FeCo4Pt (Amm2)

The starting structure is that of Co (Fm-3m), with 1/6 of the Co replaced by Fe and 1/6 of the Co replaced by Pt in one ordered arrangement.

Structure relaxed by PBEsol in the program VASP. Also run on that structure: r2SCAN (VASP) and GAM (VASP). Relaxed separately: the machine-learned potential PET-OMat-S.

Computing times, on virtual CPUs of a shared Intel Xeon server
Method | k-points | One run
PBEsol (VASP) | 10×11×11 | not given
GAM (VASP) | 10×11×11 | not given
r2SCAN (VASP) | 10×11×11 | not given
PET-OMat-S | n/a | under 1 s on 1 CPU
PBEsol+DMFT (w2dynamics) | 12×12×12 | 15 min on 16 CPUs
One run is the wall time to compute the 6-atom cell from scratch, at fixed geometry with those k-points, plus any analysis of its bands, orbitals and charges, which differs between methods. DMFT's k-points and times are for primitive cells, which can have fewer atoms, and one run covers its bands and all the iterations of its loop.

GAM is a nonseparable gradient functional of the Minnesota family, made for molecules, including those with transition metals. The density of states is a broadened average over interpolated bands, and can be 20% or more from the value at the Fermi level itself. Bulk FeCo4Pt was computed with parallel spins. At its relaxed geometry under PBEsol, the lower of two antiparallel starts ends about 50 meV per magnetic atom higher, and no other order was tried.

{"space_group": "Amm2 (No. 38)", "abc_angstrom": [3.581, 3.566, 10.717], "angles": [90, 90, 90], "sites": [["Fe", "2a", 0, 0, 0.0054], ["Co", "2a", 0, 0, 0.3296], ["Co", "2a", 0, 0, 0.6635], ["Co", "2b", 0.5, 0, 0.5055], ["Co", "2b", 0.5, 0, 0.1631], ["Pt", "2b", 0.5, 0, 0.8329]]}

At 0 K, PET-OMat-S finds no imaginary vibration in a supercell of 48 atoms.

Property | Method and value
Formation energy (eV/atom) | PBEsol gives −0.027, PET-OMat-S gives −0.045
Spin moment per atom (μB) | PBEsol gives 1.58, r2SCAN gives 1.77, GAM gives 1.73
Volume per atom (Å³) | PBEsol gives 11.40, PET-OMat-S gives 11.90
Bulk modulus (GPa) | PET-OMat-S gives 154
Density of states within 0.4 eV of E_F (states/eV per atom) | PBEsol gives 1.16, r2SCAN gives 0.78, GAM gives 1.03

It has no band gap in PBEsol, and the states at the Fermi level are mainly Co d. Dynamical mean-field theory (PBEsol+DMFT in w2dynamics; U = 7.3 eV and J = 0.88 eV on Co d; U = 6.6 eV and J = 0.82 eV on Fe d) describes the paramagnet at 600 K. Such results depend on U and J. The paramagnet is a metal whose carriers scatter off the localised d electrons of Fe, so no mass enhancement is given. It has unscreened d moments of up to 2.0 μB.